Crystal record: SnZrSiGeO7 (P1)

SnZrSiGeO7 was derived from SnHfGe2O7 (C2) by replacing 50% of the Ge by Si in an ordered pattern, then replacing Hf by Zr.

Our DFT code relaxed the cell in HSE06, with our DFT code's soft PAW datasets, plane waves to 420 eV, Gaussian smearing of 0.02 eV, and energies, forces and stresses corrected to twice the k-points along each axis by r2SCAN's change. A copy was also relaxed with r2SCAN (our DFT code) and the machine-learned potential MACE-MPA-0.

Computing times, on virtual CPUs of a shared AMD EPYC server
Method | k-points | One run
HSE06 (our DFT code) | 3×3×3 | 64 s on 1 CPU
r2SCAN (our DFT code) | 5×5×5 | 77 s on 1 CPU
r2SCAN+rVV10 (VASP) | 5×5×5 | not given
TASK (VASP) | 5×5×5 | not given
HSE03 (our DFT code) | 3×3×3 | 74 s on 1 CPU
HSE06+BSE (VASP) | 5×5×6 | not given
MACE-MPA-0 | n/a | under 1 s on 1 CPU
One run is the wall time to compute the 11-atom cell from scratch, at fixed geometry with those k-points, plus any analysis of its bands, orbitals and charges, which differs between methods. Semilocal runs correct the energies, forces and stresses of HSE06 (our DFT code) and HSE03 (our DFT code) for a coarse k-mesh, and a single run's time leaves them out. The time of a method with +BSE in its name includes its semilocal bands and screening, but not the run whose gap it borrows.

The HSE06 k-mesh is coarse, which can put its gap about 0.05 eV off.

data_SnZrSiGeO7
_symmetry_space_group_name_H-M 'P1'
_symmetry_Int_Tables_number 1
_cell_length_a 4.758
_cell_length_b 5.634
_cell_length_c 5.679
_cell_angle_alpha 102.11
_cell_angle_beta 96.36
_cell_angle_gamma 96.95
loop_
_atom_site_label
_atom_site_fract_x
_atom_site_fract_y
_atom_site_fract_z
O1 0.5215 0.3952 0.6351
O2 0.2433 0.9472 0.327
O3 0.7234 0.6778 0.0682
O4 0.2436 0.327 0.0027
O5 0.775 0.9566 0.6512
O6 0.7615 0.1725 0.2343
O7 0.2354 0.7395 0.8417
Si1 0.4295 0.5321 0.8956
Ge1 0.5765 0.1085 0.4666
Sn1 0.9857 0.6204 0.4017
Zr1 0.0045 0.0003 0.9987

At 0 K, HSE06 finds no imaginary vibration at the zone centre.

Property | HSE06 | r2SCAN | MACE-MPA-0
Band gap (eV) | 4.16 | 3.41 | n/a
Formation energy (eV/atom) | −2.400 | −2.518 | −2.488
Volume per atom (Å³) | 13.30 | 13.24 | 13.78
Bulk modulus (GPa) | n/a | n/a | 98
Harmonic-mean hole mass (m_e) | n/a | 2.02 | n/a

Excitons were added by the Bethe-Salpeter equation (HSE06+BSE, in VASP), on r2SCAN bands moved rigidly to the gap of HSE06. In tests, such excitons' binding energies lay 10 to 90% above those of published calculations. The ions are held still. In a polar crystal their screening weakens the real binding, at times severalfold if it is well under 1 eV. The equation's k-mesh and limited bands can put its refractive index 5% off, or 10% near the absorption edge. HSE06's gap is often 1 to 3 eV too narrow in a wide-gap crystal, and about 1 eV in a thin film, which puts the excitons too low by as much, and an index up to 15% too high. In HSE06+BSE, the lowest direct exciton's binding energy is 0.59 eV, the lowest bright exciton's energy is 3.60 eV and the mean refractive index at 589 nm is 2.14. The binding energy counts from the smallest direct gap, and that exciton is bright.